Computed properties of WVO4 (Pnc2)

This crystal was modelled from WTiO4 (Pnc2; itself made from TiO2 by substitution) by replacing Ti by V.

VASP relaxed the cell in PBEsol, with PBE PAW potentials (O, V_sv, W_sv), a 520 eV cutoff, Gaussian smearing of 0.1 eV. That geometry also served for LDA (Quantum ESPRESSO). A copy was also relaxed with the machine-learned potential SevenNet-0.

Computing times, on virtual CPUs of a shared server
Method | k-points | One run
PBEsol (VASP) | 7×8×6 | not given
LDA (Quantum ESPRESSO) | 7×8×6 | 3 min on 12 CPUs
SevenNet-0 | n/a | under 1 s on 1 CPU
One run is the wall time to compute the 12-atom cell from scratch, at fixed geometry with those k-points, plus any analysis of its bands, orbitals and charges, which differs between methods.

PBEsol often misses the gap of magnetic compounds like this one. The density of states is a broadened average over interpolated bands, and can be 20% or more from the value at the Fermi level itself. The spins were started parallel, and another order may lie lower.

data_WVO4
_symmetry_space_group_name_H-M 'Pnc2'
_symmetry_Int_Tables_number 30
_cell_length_a 4.844
_cell_length_b 4.591
_cell_length_c 5.591
_cell_angle_alpha 90
_cell_angle_beta 90
_cell_angle_gamma 90
loop_
_atom_site_label
_atom_site_fract_x
_atom_site_fract_y
_atom_site_fract_z
O1 0.6642 0.2395 0.1368
O2 0.1573 0.2559 0.3662
V1 0.5 0 0.8731
W1 0 0 0.121

Property | Method and value
Formation energy (eV/atom) | PBEsol gives −2.208
Spin moment per atom (μB) | PBEsol gives 0.28, LDA gives 0.19
Volume per atom (Å³) | PBEsol gives 10.36, SevenNet-0 gives 11.46
Bulk modulus (GPa) | SevenNet-0 gives 169
Density of states within 0.4 eV of E_F (states/eV per atom) | PBEsol gives 0.55, LDA gives 0.64

It has no band gap in PBEsol, and the states at the Fermi level are mainly V d and W d. Local-orbital RPBE in the program SIESTA disagrees on the spin moment per atom, giving 0.46 μB.

At 0 K, SevenNet-0 finds no imaginary vibration in a supercell of 48 atoms.